Relaxed structures: SnSi5

In SnSi5, one Si atom in 30 (site 6 of 7) was replaced by P or Ge. All runs used one cell of 36 atoms, in which the atoms and the lattice relaxed.

SnSi5 (Fmm2), relaxed in PBE (CP2K):
{"group": "Fmm2", "cell": {"a": 3.991, "b": 9.635, "c": 30.024}, "sites": [["Si", "4a", 0, 0, 0.0604], ["Si", "4a", 0, 0, 0.2775], ["Si", "4a", 0, 0, 0.6042], ["Si", "4a", 0, 0, 0.9504], ["Si", "8c", 0, 0.1804, 0.0052], ["Si", "8c", 0, 0.1829, 0.6578], ["Si", "8c", 0, 0.183, 0.3306], ["Sn", "4a", 0, 0, 0.3965], ["Sn", "4a", 0, 0, 0.7238]]}

Ge substituting for Si (site 6 of 7) in SnSi5 (Fmm2), 1 in 30, relaxed in PBEsol (GPAW):
{"group": "Fmm2", "cell": {"a": 9.558, "b": 11.889, "c": 29.774}, "sites": [["Ge", "4a", 0, 0, 0.6058], ["Si", "4a", 0, 0, 0.0625], ["Si", "4a", 0, 0, 0.389], ["Si", "4a", 0, 0, 0.7174], ["Si", "8c", 0, 0.166, 0.1064], ["Si", "8c", 0, 0.1663, 0.8896], ["Si", "8c", 0, 0.1673, 0.2172], ["Si", "8c", 0, 0.1699, 0.5614], ["Si", "8d", 0.1823, 0, 0.663], ["Si", "8d", 0.1829, 0, 0.0084], ["Si", "8d", 0.1829, 0, 0.3355], ["Si", "16e", 0.1803, 0.1669, 0.1621], ["Si", "16e", 0.1828, 0.1669, 0.5076], ["Si", "16e", 0.1829, 0.1666, 0.836], ["Sn", "4a", 0, 0, 0.2702], ["Sn", "4a", 0, 0, 0.9431], ["Sn", "8c", 0, 0.1661, 0.4424], ["Sn", "8c", 0, 0.1667, 0.7708]]}

Ge substituting for Si (site 6 of 7) in SnSi5 (Fmm2), 1 in 30, relaxed in PBE (CP2K):
{"group": "Fmm2", "cell": {"a": 9.643, "b": 11.989, "c": 30.087}, "sites": [["Ge", "4a", 0, 0, 0.6057], ["Si", "4a", 0, 0, 0.0625], ["Si", "4a", 0, 0, 0.3886], ["Si", "4a", 0, 0, 0.7168], ["Si", "8c", 0, 0.1659, 0.1064], ["Si", "8c", 0, 0.1663, 0.8892], ["Si", "8c", 0, 0.1674, 0.2166], ["Si", "8c", 0, 0.1704, 0.5613], ["Si", "8d", 0.1824, 0, 0.6628], ["Si", "8d", 0.1831, 0, 0.3358], ["Si", "8d", 0.1831, 0, 0.009], ["Si", "16e", 0.1798, 0.167, 0.1619], ["Si", "16e", 0.1829, 0.1669, 0.5081], ["Si", "16e", 0.1831, 0.1666, 0.8362], ["Sn", "4a", 0, 0, 0.27], ["Sn", "4a", 0, 0, 0.9431], ["Sn", "8c", 0, 0.1661, 0.4424], ["Sn", "8c", 0, 0.1667, 0.7706]]}
